TaNi2As2 (P-3m1)

This crystal was derived from HfNi2As2 (P-3m1) by replacing Hf by Ta.

The geometry is from r2SCAN (our DFT code, 500 eV cutoff) under symmetry constraints. Values from the hybrid HSE06 (our DFT code) follow a separate relaxation.

Computing times, on virtual CPUs of a shared AMD EPYC server
Method | k-points | One run
r2SCAN (our DFT code) | 11×11×7 | 36 s on 1 CPU
r2SCAN (VASP) | 11×11×7 | not given
r2SCAN+rVV10 (our DFT code) | 11×11×7 | 23 s on 1 CPU
HSE06 (our DFT code) | 9×9×6 | 36 s on 4 CPUs
PBEsol+DMFT (w2dynamics) | 14×14×8 | not given
One run is the wall time to compute the 5-atom cell from scratch, at fixed geometry with those k-points, plus any analysis of its bands, orbitals and charges, which differs between methods. DMFT's k-points and times are for primitive cells, which can have fewer atoms, and one run covers its bands and all the iterations of its loop.

A machine-learned potential finds that this structure, once disturbed, distorts and gains at least 119 meV per atom. The properties listed below are for a state with no moment on Ni. The plasma energy is the unscreened one, from the bands' slopes on the Fermi surface, which was sampled on a fine grid of its own, and not on the k-mesh. It is not the plasmon's energy, which is shifted by transitions between bands. Among metals that have been measured, Drude fits to optical data mostly come within 10% of such values for simple and noble metals. They are up to about 40% lower for transition metals and their compounds, and lower still for strongly correlated ones. The mean over directions is a root mean square. Spin-orbit coupling can matter with Ta: in tests on metals with 5d elements, it lowered the plasma energy by 5% typically and 17% at most. The product ρλ of resistivity and mean free path follows from the Fermi surface alone, which was sampled on a fine grid of its own, and not on the k-mesh. It assumes one mean free path λ for all electrons, and gives neither ρ nor λ by itself. The smaller it is, the less resistivity a thin film's or wire's surfaces add. As a guide to real films it is rough: among metals that have been measured, fits to resistivity against thickness match it for some, and are larger for most, at times tenfold. The mean over directions is a harmonic one. Spin-orbit coupling can matter with Ta: in tests on W and Pt, it raised ρλ by 10 to 25%. HSE06 tends to make a metal's bands too wide and its moments too large, so a GGA is often nearer to measurement.

data_TaNi2As2
_symmetry_space_group_name_H-M 'P-3m1'
_symmetry_Int_Tables_number 164
_cell_length_a 3.915
_cell_length_b 3.915
_cell_length_c 5.679
_cell_angle_alpha 90
_cell_angle_beta 90
_cell_angle_gamma 120
loop_
_atom_site_label
_atom_site_fract_x
_atom_site_fract_y
_atom_site_fract_z
Ni1 0.3333 0.6667 0.2983
As1 0.6667 0.3333 0.2728
Ta1 0 0 0

Method | Formation energy (eV/atom) | Volume per atom (Å³) | Drude plasma energy (mean over directions), in eV | Resistivity times mean free path, ρλ (mean over directions), in 10⁻¹⁶ Ω m²
r2SCAN | −0.326 | 15.08 | 4.19 | 15.0
HSE06 | −0.404 | 14.95 | n/a | n/a

It has no band gap in r2SCAN, and the states at the Fermi level are mainly Ni d and Ta d. It has none in HSE06 either. Local-orbital vdW-DF-cx in the program SIESTA disagrees on the formation energy, giving −0.195 eV/atom. Dynamical mean-field theory (PBEsol+DMFT in w2dynamics; U = 8.5 eV and J = 0.93 eV on Ni d; a static U of 2 eV on As p) describes the paramagnet at 600 K. Such results depend on U and J, and some true Mott insulators stay metals. The paramagnet is a Fermi liquid. It has a mass enhancement of 1.1 and no large unscreened d moment.

At 0 K, the machine-learned potential PET-OMat-S finds it unstable, with imaginary vibration in a supercell of 40 atoms (down to 37i cm⁻¹).